Relaxed structures: Co3CuAl4

In Co3CuAl4, every Co atom was replaced by Ni, Ru or Ir. Each began in the structure of Co3CuAl4, and the atoms and the lattice relaxed within its symmetry.

Ni3CuAl4 (P2/m), relaxed in PBEsol (VASP):
{"group": "P2/m", "cell": {"a": 4.115, "b": 2.833, "c": 8.485, "beta": 99.87}, "sites": [["Al", "1b", 0, 0.5, 0], ["Al", "1g", 0.5, 0, 0.5], ["Al", "2m", 0.0784, 0, 0.7346], ["Cu", "1d", 0.5, 0, 0], ["Ni", "1f", 0, 0.5, 0.5], ["Ni", "2n", 0.4187, 0.5, 0.252]]}

Ru3CuAl4 (P2/m), relaxed in PBEsol (VASP):
{"group": "P2/m", "cell": {"a": 4.141, "b": 3.017, "c": 8.625, "beta": 97.38}, "sites": [["Al", "1b", 0, 0.5, 0], ["Al", "1g", 0.5, 0, 0.5], ["Al", "2m", 0.0742, 0, 0.7335], ["Cu", "1d", 0.5, 0, 0], ["Ru", "1f", 0, 0.5, 0.5], ["Ru", "2n", 0.4185, 0.5, 0.2399]]}

Ir3CuAl4 (P2/m), relaxed in PBEsol (VASP):
{"group": "P2/m", "cell": {"a": 4.287, "b": 2.913, "c": 8.799, "beta": 99.5}, "sites": [["Al", "1b", 0, 0.5, 0], ["Al", "1g", 0.5, 0, 0.5], ["Al", "2m", 0.1057, 0, 0.743], ["Cu", "1d", 0.5, 0, 0], ["Ir", "1f", 0, 0.5, 0.5], ["Ir", "2n", 0.3898, 0.5, 0.2527]]}

Ir3CuAl4 (P2/m), held on the lattice of Co3CuAl4, relaxed in r2SCAN (VASP):
{"group": "P2/m", "cell": {"a": 4.059, "b": 2.801, "c": 8.416, "beta": 97.91}, "sites": [["Al", "1b", 0, 0.5, 0], ["Al", "1g", 0.5, 0, 0.5], ["Al", "2m", 0.0888, 0, 0.7479], ["Cu", "1d", 0.5, 0, 0], ["Ir", "1f", 0, 0.5, 0.5], ["Ir", "2n", 0.4093, 0.5, 0.2514]]}

Ir3CuAl4 (P2/m), held on the lattice of Co3CuAl4, relaxed in PBEsol (VASP):
{"group": "P2/m", "cell": {"a": 4.068, "b": 2.798, "c": 8.433, "beta": 98.59}, "sites": [["Al", "1b", 0, 0.5, 0], ["Al", "1g", 0.5, 0, 0.5], ["Al", "2m", 0.0939, 0, 0.748], ["Cu", "1d", 0.5, 0, 0], ["Ir", "1f", 0, 0.5, 0.5], ["Ir", "2n", 0.4043, 0.5, 0.2514]]}
